Relaxed structures: BaInFeF6

In BaInFeF6, every Ba atom was replaced by Ca, Sr or Pb. Each began in the structure of BaInFeF6, and the atoms and the lattice relaxed within its symmetry.

BaInFeF6 (P3m1), spin-polarized, relaxed in HSE06 (our DFT code):
{"group": "P3m1", "cell": {"a": 5.838, "c": 4.732}, "sites": [["Ba", "1b", "1/3", "2/3", 0.0101], ["F", "3d", 0.1656, 0.3312, 0.4691], ["F", "3d", 0.3156, 0.1578, 0.9098], ["Fe", "1a", 0, 0, 0.6769], ["In", "1c", "2/3", "1/3", 0.4731]]}

BaInFeF6 (P3m1), spin-polarized, relaxed in PBEsol (our DFT code):
{"group": "P3m1", "cell": {"a": 5.758, "c": 4.6}, "sites": [["Ba", "1b", "1/3", "2/3", 0.9928], ["F", "3d", 0.1685, 0.337, 0.4674], ["F", "3d", 0.3225, 0.1613, 0.9193], ["Fe", "1a", 0, 0, 0.681], ["In", "1c", "2/3", "1/3", 0.4627]]}

BaInFeF6 (P3m1), spin-polarized, relaxed in r2SCAN (our DFT code):
{"group": "P3m1", "cell": {"a": 5.796, "c": 4.646}, "sites": [["Ba", "1b", "1/3", "2/3", 0.997], ["F", "3d", 0.1673, 0.3345, 0.4686], ["F", "3d", 0.3191, 0.1596, 0.9158], ["Fe", "1a", 0, 0, 0.6789], ["In", "1c", "2/3", "1/3", 0.4677]]}

BaInFeF6 (P3m1), spin-polarized, relaxed in LDA+U (GPAW):
{"group": "P3m1", "cell": {"a": 5.656, "c": 4.46}, "sites": [["Ba", "1b", "1/3", "2/3", 0.9831], ["F", "3d", 0.1695, 0.3391, 0.4686], ["F", "3d", 0.3234, 0.1617, 0.9328], ["Fe", "1a", 0, 0, 0.6866], ["In", "1c", "2/3", "1/3", 0.4228]]}

BaInFeF6 (P3m1), spin-polarized, relaxed in r2SCAN+rVV10 (our DFT code):
{"group": "P3m1", "cell": {"a": 5.759, "c": 4.575}, "sites": [["Ba", "1b", "1/3", "2/3", 0.9888], ["F", "3d", 0.1679, 0.3358, 0.4693], ["F", "3d", 0.3203, 0.1601, 0.9241], ["Fe", "1a", 0, 0, 0.6837], ["In", "1c", "2/3", "1/3", 0.444]]}

BaInFeF6 (P3m1), spin-polarized, relaxed in r2SCAN-L (VASP):
{"group": "P3m1", "cell": {"a": 5.787, "c": 4.59}, "sites": [["Ba", "1b", "1/3", "2/3", 0.9893], ["F", "3d", 0.1685, 0.3371, 0.4691], ["F", "3d", 0.3212, 0.1606, 0.9234], ["Fe", "1a", 0, 0, 0.683], ["In", "1c", "2/3", "1/3", 0.447]]}

BaInFeF6 (P3m1), spin-polarized, relaxed in PBE0 (our DFT code):
{"group": "P3m1", "cell": {"a": 5.834, "c": 4.727}, "sites": [["Ba", "1b", "1/3", "2/3", 0.0096], ["F", "3d", 0.1657, 0.3314, 0.4689], ["F", "3d", 0.3156, 0.1578, 0.9102], ["Fe", "1a", 0, 0, 0.6768], ["In", "1c", "2/3", "1/3", 0.4728]]}

CaInFeF6 (P3m1), spin-polarized, unstable to distortion according to a learned potential, relaxed in PBEsol (our DFT code) (doubtful: two programs disagree under PBEsol):
{"group": "P3m1", "cell": {"a": 5.657, "c": 4.498}, "sites": [["Ca", "1b", "1/3", "2/3", 0.0922], ["F", "3d", 0.1698, 0.3395, 0.4384], ["F", "3d", 0.3288, 0.1644, 0.9094], ["Fe", "1a", 0, 0, 0.6764], ["In", "1c", "2/3", "1/3", 0.4845]]}

CaInFeF6 (P3m1), spin-polarized, unstable to distortion according to a learned potential, relaxed in r2SCAN (our DFT code) (doubtful: two programs disagree under PBEsol):
{"group": "P3m1", "cell": {"a": 5.675, "c": 4.505}, "sites": [["Ca", "1b", "1/3", "2/3", 0.0875], ["F", "3d", 0.1697, 0.3393, 0.4414], ["F", "3d", 0.3245, 0.1623, 0.9105], ["Fe", "1a", 0, 0, 0.674], ["In", "1c", "2/3", "1/3", 0.4796]]}

CaInFeF6 (P3m1), spin-polarized, unstable to distortion according to a learned potential, relaxed in r2SCAN+rVV10 (our DFT code):
{"group": "P3m1", "cell": {"a": 5.637, "c": 4.323}, "sites": [["Ca", "1b", "1/3", "2/3", 0.0487], ["F", "3d", 0.1742, 0.3484, 0.4488], ["F", "3d", 0.3251, 0.1626, 0.926], ["Fe", "1a", 0, 0, 0.676], ["In", "1c", "2/3", "1/3", 0.4476]]}

SrInFeF6 (P3m1), spin-polarized, unstable to distortion according to a learned potential, relaxed in PBEsol (our DFT code):
{"group": "P3m1", "cell": {"a": 5.686, "c": 4.372}, "sites": [["F", "3d", 0.1738, 0.3477, 0.4648], ["F", "3d", 0.3253, 0.1626, 0.9325], ["Fe", "1a", 0, 0, 0.6823], ["In", "1c", "2/3", "1/3", 0.4337], ["Sr", "1b", "1/3", "2/3", 0.9884]]}

SrInFeF6 (P3m1), spin-polarized, unstable to distortion according to a learned potential, relaxed in r2SCAN (our DFT code):
{"group": "P3m1", "cell": {"a": 5.71, "c": 4.402}, "sites": [["F", "3d", 0.173, 0.346, 0.4683], ["F", "3d", 0.3205, 0.1602, 0.935], ["Fe", "1a", 0, 0, 0.682], ["In", "1c", "2/3", "1/3", 0.4181], ["Sr", "1b", "1/3", "2/3", 0.9866]]}

SrInFeF6 (P3m1), spin-polarized, unstable to distortion according to a learned potential, relaxed in r2SCAN+rVV10 (our DFT code):
{"group": "P3m1", "cell": {"a": 5.678, "c": 4.361}, "sites": [["F", "3d", 0.1738, 0.3475, 0.4678], ["F", "3d", 0.3215, 0.1608, 0.9382], ["Fe", "1a", 0, 0, 0.6821], ["In", "1c", "2/3", "1/3", 0.4139], ["Sr", "1b", "1/3", "2/3", 0.9825]]}

PbInFeF6 (P3m1), spin-polarized, unstable to distortion according to a learned potential, relaxed in PBEsol (our DFT code) (doubtful: two programs disagree under PBEsol):
{"group": "P3m1", "cell": {"a": 5.744, "c": 4.665}, "sites": [["F", "3d", 0.1655, 0.331, 0.4415], ["F", "3d", 0.3255, 0.1628, 0.8985], ["Fe", "1a", 0, 0, 0.6779], ["In", "1c", "2/3", "1/3", 0.5107], ["Pb", "1b", "1/3", "2/3", 0.0879]]}

PbInFeF6 (P3m1), spin-polarized, unstable to distortion according to a learned potential, relaxed in r2SCAN (our DFT code) (doubtful: two programs disagree under PBEsol):
{"group": "P3m1", "cell": {"a": 5.779, "c": 4.681}, "sites": [["F", "3d", 0.1648, 0.3297, 0.4421], ["F", "3d", 0.3218, 0.1609, 0.8965], ["Fe", "1a", 0, 0, 0.6753], ["In", "1c", "2/3", "1/3", 0.513], ["Pb", "1b", "1/3", "2/3", 0.0928]]}

PbInFeF6 (P3m1), spin-polarized, unstable to distortion according to a learned potential, relaxed in LDA+U (GPAW):
{"group": "P3m1", "cell": {"a": 5.589, "c": 4.406}, "sites": [["F", "3d", 0.17, 0.34, 0.4489], ["F", "3d", 0.3279, 0.164, 0.9233], ["Fe", "1a", 0, 0, 0.6833], ["In", "1c", "2/3", "1/3", 0.4528], ["Pb", "1b", "1/3", "2/3", 0.0437]]}

PbInFeF6 (P3m1), spin-polarized, unstable to distortion according to a learned potential, relaxed in r2SCAN+rVV10 (our DFT code):
{"group": "P3m1", "cell": {"a": 5.721, "c": 4.564}, "sites": [["F", "3d", 0.1667, 0.3335, 0.4442], ["F", "3d", 0.3243, 0.1621, 0.9069], ["Fe", "1a", 0, 0, 0.6787], ["In", "1c", "2/3", "1/3", 0.494], ["Pb", "1b", "1/3", "2/3", 0.0707]]}

PbInFeF6 (P3m1), spin-polarized, unstable to distortion according to a learned potential, relaxed in r2SCAN-L (VASP):
{"group": "P3m1", "cell": {"a": 5.759, "c": 4.592}, "sites": [["F", "3d", 0.1669, 0.3337, 0.4438], ["F", "3d", 0.3255, 0.1628, 0.9052], ["Fe", "1a", 0, 0, 0.6785], ["In", "1c", "2/3", "1/3", 0.4986], ["Pb", "1b", "1/3", "2/3", 0.0728]]}

PbInFeF6 (P3m1), spin-polarized, unstable to distortion according to a learned potential, relaxed in PBE0 (our DFT code):
{"group": "P3m1", "cell": {"a": 5.872, "c": 4.882}, "sites": [["F", "3d", 0.1616, 0.3233, 0.4411], ["F", "3d", 0.3151, 0.1576, 0.8816], ["Fe", "1a", 0, 0, 0.6716], ["In", "1c", "2/3", "1/3", 0.5286], ["Pb", "1b", "1/3", "2/3", 0.1283]]}

SrInFeF6 (P3m1), held on the lattice of BaInFeF6, spin-polarized, relaxed in HSE06 (our DFT code):
{"group": "P3m1", "cell": {"a": 5.838, "c": 4.734}, "sites": [["F", "3d", 0.1647, 0.3295, 0.451], ["F", "3d", 0.3153, 0.1576, 0.8991], ["Fe", "1a", 0, 0, 0.6685], ["In", "1c", "2/3", "1/3", 0.502], ["Sr", "1b", "1/3", "2/3", 0.0759]]}

SrInFeF6 (P3m1), held on the lattice of BaInFeF6, spin-polarized, relaxed in PBEsol (our DFT code):
{"group": "P3m1", "cell": {"a": 5.758, "c": 4.6}, "sites": [["F", "3d", 0.1689, 0.3379, 0.4526], ["F", "3d", 0.3228, 0.1614, 0.9087], ["Fe", "1a", 0, 0, 0.6713], ["In", "1c", "2/3", "1/3", 0.4942], ["Sr", "1b", "1/3", "2/3", 0.0471]]}

SrInFeF6 (P3m1), held on the lattice of BaInFeF6, spin-polarized, relaxed in r2SCAN (our DFT code):
{"group": "P3m1", "cell": {"a": 5.796, "c": 4.648}, "sites": [["F", "3d", 0.1677, 0.3355, 0.4545], ["F", "3d", 0.319, 0.1595, 0.9058], ["Fe", "1a", 0, 0, 0.6692], ["In", "1c", "2/3", "1/3", 0.4967], ["Sr", "1b", "1/3", "2/3", 0.0498]]}

SrInFeF6 (P3m1), held on the lattice of BaInFeF6, spin-polarized, relaxed in r2SCAN+rVV10 (our DFT code):
{"group": "P3m1", "cell": {"a": 5.76, "c": 4.575}, "sites": [["F", "3d", 0.1698, 0.3395, 0.4585], ["F", "3d", 0.32, 0.16, 0.9139], ["Fe", "1a", 0, 0, 0.6728], ["In", "1c", "2/3", "1/3", 0.4774], ["Sr", "1b", "1/3", "2/3", 0.0294]]}
